Relaxed structures: ZrSiO4

The amount of Rh in ZrSiO4 was varied, by putting it in place of one Si atom in cells of 48 and 24 atoms. In each cell the atoms and the lattice relaxed.

Rh substituting for Si in ZrSiO4 (I41/amd), 12.5% Rh, spin-polarized, relaxed in HSE06:
{"group": "I-42m", "cell": {"a": 9.376, "c": 12.104}, "sites": [["O", "8i", 0.0924, 0.0924, 0.9124], ["O", "8i", 0.0936, 0.0936, 0.3878], ["O", "8i", 0.1583, 0.1583, 0.7163], ["O", "8i", 0.1596, 0.1596, 0.2069], ["O", "16j", 0.0889, 0.4061, 0.8395], ["O", "16j", 0.1528, 0.3358, 0.5323], ["Rh", "2b", 0, 0, 0.5], ["Si", "2a", 0, 0, 0], ["Si", "4d", 0, 0.5, 0.25], ["Si", "8i", 0.2466, 0.2466, 0.622], ["Zr", "4c", 0, 0.5, 0], ["Zr", "4e", 0, 0, 0.2416], ["Zr", "8i", 0.2487, 0.2487, 0.8703]]}

Rh substituting for Si in ZrSiO4 (I41/amd), 12.5% Rh, spin-polarized, relaxed in PBEsol:
{"group": "I-42m", "cell": {"a": 9.375, "c": 12.12}, "sites": [["O", "8i", 0.0928, 0.0928, 0.9122], ["O", "8i", 0.0936, 0.0936, 0.387], ["O", "8i", 0.1578, 0.1578, 0.7172], ["O", "8i", 0.1594, 0.1594, 0.2075], ["O", "16j", 0.0891, 0.4058, 0.8401], ["O", "16j", 0.1524, 0.3359, 0.5318], ["Rh", "2b", 0, 0, 0.5], ["Si", "2a", 0, 0, 0], ["Si", "4d", 0, 0.5, 0.25], ["Si", "8i", 0.2461, 0.2461, 0.6221], ["Zr", "4c", 0, 0.5, 0], ["Zr", "4e", 0, 0, 0.2412], ["Zr", "8i", 0.2488, 0.2488, 0.8708]]}

Rh substituting for Si in ZrSiO4 (I41/amd), 12.5% Rh, spin-polarized, relaxed in r2SCAN:
{"group": "I-42m", "cell": {"a": 9.387, "c": 12.153}, "sites": [["O", "8i", 0.0926, 0.0926, 0.913], ["O", "8i", 0.094, 0.094, 0.3873], ["O", "8i", 0.1581, 0.1581, 0.716], ["O", "8i", 0.1594, 0.1594, 0.2061], ["O", "16j", 0.0889, 0.4057, 0.839], ["O", "16j", 0.1524, 0.3357, 0.5327], ["Rh", "2b", 0, 0, 0.5], ["Si", "2a", 0, 0, 0], ["Si", "4d", 0, 0.5, 0.25], ["Si", "8i", 0.2463, 0.2463, 0.6219], ["Zr", "4c", 0, 0.5, 0], ["Zr", "4e", 0, 0, 0.2413], ["Zr", "8i", 0.2485, 0.2485, 0.8704]]}

Rh substituting for Si in ZrSiO4 (I41/amd), 25% Rh, spin-polarized, relaxed in HSE06:
24
Lattice="0 0.0989 -6.0855 0 6.6475 -0.1065 6.6314 0 0" pbc="T T T"
Si 3.302 3.415 -6.103
Zr 6.617 6.693 -6.14
O 2.098 6.724 -5.678
O 4.505 6.724 -5.678
O 2.081 3.408 -5.024
O 4.522 3.408 -5.024
Si 3.302 6.695 -4.583
Zr 6.617 3.673 -4.523
O 6.617 1.547 -4.448
O 6.617 5.69 -4.278
O 3.302 5.474 -3.508
O 3.302 1.266 -3.398
Zr 3.302 3.393 -3.085
Rh 6.617 0.495 -2.867
O 1.21 3.516 -2.703
O 5.393 3.516 -2.703
O 1.246 6.371 -1.853
O 5.357 6.371 -1.853
Si 6.617 3.332 -1.653
Zr 3.302 6.632 -1.496
O 6.617 1.798 -1.153
O 3.302 2.096 -1.09
O 3.302 4.521 -1.114
O 6.617 4.351 -0.404

Rh substituting for Si in ZrSiO4 (I41/amd), 25% Rh, spin-polarized, relaxed in PBEsol:
24
Lattice="0 0.0962 -6.0938 0 6.6421 -0.1038 6.62 0 0" pbc="T T T"
Zr 6.606 6.683 -6.16
Si 3.296 3.41 -6.108
O 2.087 6.721 -5.693
O 4.505 6.721 -5.693
O 2.07 3.395 -5.021
O 4.522 3.395 -5.021
Si 3.296 6.684 -4.591
O 6.606 1.548 -4.457
Zr 6.606 3.677 -4.521
O 6.606 5.688 -4.281
O 3.296 5.457 -3.51
O 3.296 1.261 -3.394
Zr 3.296 3.383 -3.08
Rh 6.606 0.502 -2.877
O 1.214 3.52 -2.704
O 5.378 3.52 -2.704
O 1.248 6.347 -1.854
O 5.344 6.347 -1.854
Si 6.606 3.332 -1.647
Zr 3.296 6.628 -1.508
O 6.606 1.791 -1.135
O 3.296 2.096 -1.103
O 3.296 4.524 -1.116
O 6.606 4.364 -0.395

Rh substituting for Si in ZrSiO4 (I41/amd), 25% Rh, spin-polarized, relaxed in r2SCAN:
24
Lattice="0 0.0997 -6.1103 0 6.6576 -0.1075 6.6353 0 0" pbc="T T T"
Zr 6.621 6.706 -6.171
Si 3.304 3.419 -6.13
O 2.096 6.737 -5.695
O 4.511 6.737 -5.695
O 2.079 3.409 -5.052
O 4.528 3.409 -5.052
Si 3.304 6.704 -4.602
O 6.621 1.555 -4.47
Zr 6.621 3.68 -4.548
O 6.621 5.697 -4.295
O 3.304 5.478 -3.532
O 3.304 1.267 -3.415
Zr 3.304 3.397 -3.097
Rh 6.621 0.501 -2.883
O 1.213 3.52 -2.71
O 5.395 3.52 -2.71
O 1.252 6.37 -1.861
O 5.356 6.37 -1.861
Si 6.621 3.341 -1.658
Zr 3.304 6.643 -1.504
O 6.621 1.812 -1.135
O 3.304 2.098 -1.093
O 3.304 4.53 -1.113
O 6.621 4.369 -0.413
